Crystal record: TiPd4AlI2 (Imm2)

The starting structure is that of Pd5AlI2 (I4/mmm), with 1/5 of the Pd replaced by Ti in one ordered arrangement.

VASP relaxed the cell in PBE+D3(BJ), with PBE PAW potentials (Al, Ti_sv, Pd, I), a 450 eV cutoff, Gaussian smearing of 0.1 eV.

Computing times, on virtual CPUs of a shared server
Method | k-points | One run
PBE+D3(BJ) (VASP) | 9×9×9 | 3.5 min on 6 CPUs
One run is the wall time to compute the 8-atom cell from scratch, at fixed geometry with those k-points, plus any analysis of its bands, orbitals and charges, which differs between methods.

A machine-learned potential finds that this structure, once disturbed, distorts and gains at least 17 meV per atom. The density of states is a broadened average over interpolated bands, and can be 20% or more from the value at the Fermi level itself. The formation energy's elemental references include the I2 molecule.

The crystal is orthorhombic (Imm2). Its primitive cell in fractional coordinates:
a, b, c = 3.852, 4.053, 10.619 Å; α, β, γ = 101°, 79.55°, 90°
Al 0.5098 0.4902 0.9803
Ti 0.4088 0.0912 0.1825
Pd 0.0893 0.4107 0.8213
Pd 0.5911 0.9089 0.8177
Pd 0.9093 0.5907 0.1814
Pd 0.9968 0.0032 0.0065
I 0.1858 0.8142 0.6284
I 0.8091 0.1909 0.3819

Property | PBE+D3(BJ)
Formation energy (eV/atom) | −0.532
Volume per atom (Å³) | 19.99
Density of states at E_F (states/eV per atom) | 0.73

It has no band gap in PBE+D3(BJ), and the states at the Fermi level are mainly Pd d and Ti d.